Relaxed structures: CaLa2In

One point defect at a time was put into CaLa2In: Ca vacancy; La-on-In antisite. The perfect cell has 32 atoms. Its lattice was held, and the atoms relaxed.

CaLa2In (P4/mmm), relaxed in r2SCAN (VASP):
{"group": "P4/mmm", "cell": {"a": 5.107, "c": 5.067}, "sites": [["Ca", "1a", 0, 0, 0], ["In", "1c", 0.5, 0.5, 0], ["La", "2e", 0, 0.5, 0.5]]}

CaLa2In (P4/mmm), relaxed in PBEsol (VASP):
{"group": "P4/mmm", "cell": {"a": 4.996, "c": 5.003}, "sites": [["Ca", "1a", 0, 0, 0], ["In", "1c", 0.5, 0.5, 0], ["La", "2e", 0, 0.5, 0.5]]}

A neutral Ca vacancy in CaLa2In (P4/mmm), 32-atom cell, relaxed in r2SCAN (VASP):
{"group": "I4/mmm", "cell": {"a": 14.445, "c": 10.134}, "sites": [["Ca", "2b", 0, 0, 0.5], ["Ca", "4c", 0, 0.5, 0], ["Ca", "8h", 0.2333, 0.2333, 0.5], ["In", "8i", 0, 0.2637, 0], ["In", "8j", 0, 0.2474, 0.5], ["La", "16k", 0.1268, 0.3732, 0.25], ["La", "16m", 0.116, 0.116, 0.2169]]}

A neutral Ca vacancy in CaLa2In (P4/mmm), 32-atom cell, relaxed in PBEsol (VASP):
{"group": "I4/mmm", "cell": {"a": 14.13, "c": 10.006}, "sites": [["Ca", "2b", 0, 0, 0.5], ["Ca", "4c", 0, 0.5, 0], ["Ca", "8h", 0.2359, 0.2359, 0.5], ["In", "8i", 0, 0.2621, 0], ["In", "8j", 0, 0.2473, 0.5], ["La", "16k", 0.1262, 0.3738, 0.25], ["La", "16m", 0.1162, 0.1162, 0.2204]]}

A neutral La-on-In antisite in CaLa2In (P4/mmm), 32-atom cell, relaxed in r2SCAN (VASP):
{"group": "I4/mmm", "cell": {"a": 14.445, "c": 10.134}, "sites": [["Ca", "8i", 0, 0.2569, 0], ["Ca", "8j", 0, 0.2512, 0.5], ["In", "2b", 0, 0, 0.5], ["In", "4c", 0, 0.5, 0], ["In", "8h", 0.2483, 0.2483, 0.5], ["La", "2a", 0, 0, 0], ["La", "16k", 0.1271, 0.3729, 0.25], ["La", "16m", 0.1265, 0.1265, 0.2522]]}

A neutral La-on-In antisite in CaLa2In (P4/mmm), 32-atom cell, relaxed in PBEsol (VASP):
{"group": "I4/mmm", "cell": {"a": 14.13, "c": 10.006}, "sites": [["Ca", "8i", 0, 0.2556, 0], ["Ca", "8j", 0, 0.2499, 0.5], ["In", "2b", 0, 0, 0.5], ["In", "4c", 0, 0.5, 0], ["In", "8h", 0.2484, 0.2484, 0.5], ["La", "2a", 0, 0, 0], ["La", "16k", 0.1262, 0.3738, 0.25], ["La", "16m", 0.1264, 0.1264, 0.2512]]}
